Relaxed structures: Ti2Ta2Co5Ni

In Ti2Ta2Co5Ni, every Co atom was replaced by Al, Ru or Ir. Each began in the structure of Ti2Ta2Co5Ni, and the atoms and the lattice relaxed within its symmetry.

Ti2Ta2Ru5Ni (P4mm), held on the lattice of Ti2Ta2Co5Ni, relaxed in PBEsol (VASP):
{"group": "P4mm", "cell": {"a": 3.009, "c": 13.989}, "sites": [["Ni", "1b", 0.5, 0.5, 0.9969], ["Ru", "1a", 0, 0, 0.0867], ["Ru", "1a", 0, 0, 0.296], ["Ru", "1a", 0, 0, 0.4971], ["Ru", "1a", 0, 0, 0.7105], ["Ru", "1a", 0, 0, 0.9084], ["Ta", "1b", 0.5, 0.5, 0.1851], ["Ta", "1b", 0.5, 0.5, 0.6057], ["Ti", "1b", 0.5, 0.5, 0.3962], ["Ti", "1b", 0.5, 0.5, 0.8175]]}
